Relaxed structures: ScBiO4

Hydrostatic pressure was applied to ScBiO4. The atoms and the lattice relaxed at each pressure.

ScBiO4 (Cmmm), relaxed in HSE06 (our DFT code):
{"group": "Cmmm", "cell": {"a": 6.709, "b": 6.979, "c": 3.264}, "sites": [["Bi", "2a", 0, 0, 0], ["O", "4g", 0.1955, 0.5, 0], ["O", "4j", 0, 0.1936, 0.5], ["Sc", "2c", 0, 0.5, 0.5]]}

ScBiO4 (Cmmm), relaxed in PBEsol (our DFT code):
{"group": "Cmmm", "cell": {"a": 6.729, "b": 6.991, "c": 3.28}, "sites": [["Bi", "2a", 0, 0, 0], ["O", "4g", 0.1923, 0.5, 0], ["O", "4j", 0, 0.1963, 0.5], ["Sc", "2c", 0, 0.5, 0.5]]}

ScBiO4 (Cmmm), relaxed in BLYP (SIESTA):
{"group": "Cmmm", "cell": {"a": 6.927, "b": 7.197, "c": 3.412}, "sites": [["Bi", "2a", 0, 0, 0], ["O", "4g", 0.1859, 0.5, 0], ["O", "4j", 0, 0.1994, 0.5], ["Sc", "2c", 0, 0.5, 0.5]]}

ScBiO4 (Cmmm), at 2 GPa, relaxed in HSE06 (our DFT code):
{"group": "Cmmm", "cell": {"a": 6.682, "b": 6.94, "c": 3.256}, "sites": [["Bi", "2a", 0, 0, 0], ["O", "4g", 0.1955, 0.5, 0], ["O", "4j", 0, 0.194, 0.5], ["Sc", "2c", 0, 0.5, 0.5]]}

ScBiO4 (Cmmm), at 2 GPa, relaxed in PBEsol (our DFT code):
{"group": "Cmmm", "cell": {"a": 6.699, "b": 6.952, "c": 3.272}, "sites": [["Bi", "2a", 0, 0, 0], ["O", "4g", 0.1923, 0.5, 0], ["O", "4j", 0, 0.1967, 0.5], ["Sc", "2c", 0, 0.5, 0.5]]}

ScBiO4 (Cmmm), at 2 GPa, relaxed in r2SCAN (our DFT code):
{"group": "Cmmm", "cell": {"a": 6.708, "b": 6.954, "c": 3.275}, "sites": [["Bi", "2a", 0, 0, 0], ["O", "4g", 0.1941, 0.5, 0], ["O", "4j", 0, 0.1955, 0.5], ["Sc", "2c", 0, 0.5, 0.5]]}

ScBiO4 (Cmmm), at 2 GPa, relaxed in BLYP (SIESTA):
{"group": "Cmmm", "cell": {"a": 6.886, "b": 7.146, "c": 3.401}, "sites": [["Bi", "2a", 0, 0, 0], ["O", "4g", 0.1862, 0.5, 0], ["O", "4j", 0, 0.1997, 0.5], ["Sc", "2c", 0, 0.5, 0.5]]}

ScBiO4 (Cmmm), at 4 GPa, relaxed in HSE06 (our DFT code):
{"group": "Cmmm", "cell": {"a": 6.658, "b": 6.905, "c": 3.25}, "sites": [["Bi", "2a", 0, 0, 0], ["O", "4g", 0.1954, 0.5, 0], ["O", "4j", 0, 0.1944, 0.5], ["Sc", "2c", 0, 0.5, 0.5]]}

ScBiO4 (Cmmm), at 4 GPa, relaxed in PBEsol (our DFT code):
{"group": "Cmmm", "cell": {"a": 6.672, "b": 6.915, "c": 3.264}, "sites": [["Bi", "2a", 0, 0, 0], ["O", "4g", 0.1923, 0.5, 0], ["O", "4j", 0, 0.197, 0.5], ["Sc", "2c", 0, 0.5, 0.5]]}

ScBiO4 (Cmmm), at 4 GPa, relaxed in r2SCAN (our DFT code):
{"group": "Cmmm", "cell": {"a": 6.681, "b": 6.918, "c": 3.267}, "sites": [["Bi", "2a", 0, 0, 0], ["O", "4g", 0.1941, 0.5, 0], ["O", "4j", 0, 0.1958, 0.5], ["Sc", "2c", 0, 0.5, 0.5]]}

ScBiO4 (Cmmm), at 4 GPa, relaxed in BLYP (SIESTA):
{"group": "Cmmm", "cell": {"a": 6.849, "b": 7.101, "c": 3.391}, "sites": [["Bi", "2a", 0, 0, 0], ["O", "4g", 0.1863, 0.5, 0], ["O", "4j", 0, 0.1999, 0.5], ["Sc", "2c", 0, 0.5, 0.5]]}

ScBiO4 (Cmmm), at 6 GPa, relaxed in HSE06 (our DFT code):
{"group": "Cmmm", "cell": {"a": 6.634, "b": 6.871, "c": 3.243}, "sites": [["Bi", "2a", 0, 0, 0], ["O", "4g", 0.1954, 0.5, 0], ["O", "4j", 0, 0.1947, 0.5], ["Sc", "2c", 0, 0.5, 0.5]]}

ScBiO4 (Cmmm), at 6 GPa, relaxed in PBEsol (our DFT code):
{"group": "Cmmm", "cell": {"a": 6.645, "b": 6.88, "c": 3.257}, "sites": [["Bi", "2a", 0, 0, 0], ["O", "4g", 0.1923, 0.5, 0], ["O", "4j", 0, 0.1972, 0.5], ["Sc", "2c", 0, 0.5, 0.5]]}

ScBiO4 (Cmmm), at 6 GPa, relaxed in r2SCAN (our DFT code):
{"group": "Cmmm", "cell": {"a": 6.656, "b": 6.885, "c": 3.26}, "sites": [["Bi", "2a", 0, 0, 0], ["O", "4g", 0.1941, 0.5, 0], ["O", "4j", 0, 0.1961, 0.5], ["Sc", "2c", 0, 0.5, 0.5]]}

ScBiO4 (Cmmm), at 6 GPa, relaxed in BLYP (SIESTA):
{"group": "Cmmm", "cell": {"a": 6.815, "b": 7.062, "c": 3.381}, "sites": [["Bi", "2a", 0, 0, 0], ["O", "4g", 0.1865, 0.5, 0], ["O", "4j", 0, 0.2001, 0.5], ["Sc", "2c", 0, 0.5, 0.5]]}
